Relaxed structures: HfFe2Al

The amount of Zr in HfFe2Al was varied, by putting it in place of one Hf atom in cells of 32 and 16 atoms. In each cell the atoms and the lattice relaxed.

HfFe2Al (P4/mmm), spin-polarized, relaxed in BEEF-vdW (VASP):
{"group": "P4/mmm", "cell": {"a": 4.214, "c": 3.099}, "sites": [["Al", "1c", 0.5, 0.5, 0], ["Fe", "2e", 0, 0.5, 0.5], ["Hf", "1a", 0, 0, 0]]}

Zr substituting for Hf in HfFe2Al (P4/mmm), 12.5% Zr, spin-polarized, relaxed in r2SCAN (VASP) (doubtful: the cells may be in different spin or electronic states, so their differences needn't come from the stated change):
{"group": "I4/mmm", "cell": {"a": 8.46, "c": 12.217}, "sites": [["Al", "8f", 0.25, 0.25, 0.25], ["Al", "8h", 0.2432, 0.2432, 0.5], ["Fe", "16n", 0, 0.2487, 0.1246], ["Fe", "16n", 0, 0.2515, 0.3743], ["Hf", "2b", 0, 0, 0.5], ["Hf", "4c", 0, 0.5, 0], ["Hf", "4d", 0, 0.5, 0.25], ["Hf", "4e", 0, 0, 0.2523], ["Zr", "2a", 0, 0, 0]]}

Zr substituting for Hf in HfFe2Al (P4/mmm), 12.5% Zr, spin-polarized, relaxed in PBEsol (GPAW):
{"group": "I4/mmm", "cell": {"a": 8.347, "c": 12.286}, "sites": [["Al", "8f", 0.25, 0.25, 0.25], ["Al", "8h", 0.2496, 0.2496, 0.5], ["Fe", "16n", 0, 0.2499, 0.1252], ["Fe", "16n", 0, 0.2501, 0.375], ["Hf", "2b", 0, 0, 0.5], ["Hf", "4c", 0, 0.5, 0], ["Hf", "4d", 0, 0.5, 0.25], ["Hf", "4e", 0, 0, 0.2505], ["Zr", "2a", 0, 0, 0]]}

Zr substituting for Hf in HfFe2Al (P4/mmm), 12.5% Zr, spin-polarized, relaxed in BEEF-vdW (VASP):
{"group": "I4/mmm", "cell": {"a": 8.436, "c": 12.393}, "sites": [["Al", "8f", 0.25, 0.25, 0.25], ["Al", "8h", 0.2493, 0.2493, 0.5], ["Fe", "16n", 0, 0.2499, 0.1254], ["Fe", "16n", 0, 0.2504, 0.375], ["Hf", "2b", 0, 0, 0.5], ["Hf", "4c", 0, 0.5, 0], ["Hf", "4d", 0, 0.5, 0.25], ["Hf", "4e", 0, 0, 0.2509], ["Zr", "2a", 0, 0, 0]]}

Zr substituting for Hf in HfFe2Al (P4/mmm), 25% Zr, spin-polarized, relaxed in r2SCAN (VASP) (doubtful):
{"group": "I4/mmm", "cell": {"a": 8.408, "c": 6.111}, "sites": [["Al", "8h", 0.2495, 0.2495, 0.5], ["Fe", "16n", 0, 0.2505, 0.2508], ["Hf", "2b", 0, 0, 0.5], ["Hf", "4c", 0, 0.5, 0], ["Zr", "2a", 0, 0, 0]]}

Zr substituting for Hf in HfFe2Al (P4/mmm), 25% Zr, spin-polarized, relaxed in PBEsol (GPAW):
{"group": "I4/mmm", "cell": {"a": 8.353, "c": 6.137}, "sites": [["Al", "8h", 0.2496, 0.2496, 0.5], ["Fe", "16n", 0, 0.25, 0.25], ["Hf", "2b", 0, 0, 0.5], ["Hf", "4c", 0, 0.5, 0], ["Zr", "2a", 0, 0, 0]]}

Zr substituting for Hf in HfFe2Al (P4/mmm), 25% Zr, spin-polarized, relaxed in BEEF-vdW (VASP):
{"group": "I4/mmm", "cell": {"a": 8.442, "c": 6.193}, "sites": [["Al", "8h", 0.2496, 0.2496, 0.5], ["Fe", "16n", 0, 0.2503, 0.2505], ["Hf", "2b", 0, 0, 0.5], ["Hf", "4c", 0, 0.5, 0], ["Zr", "2a", 0, 0, 0]]}
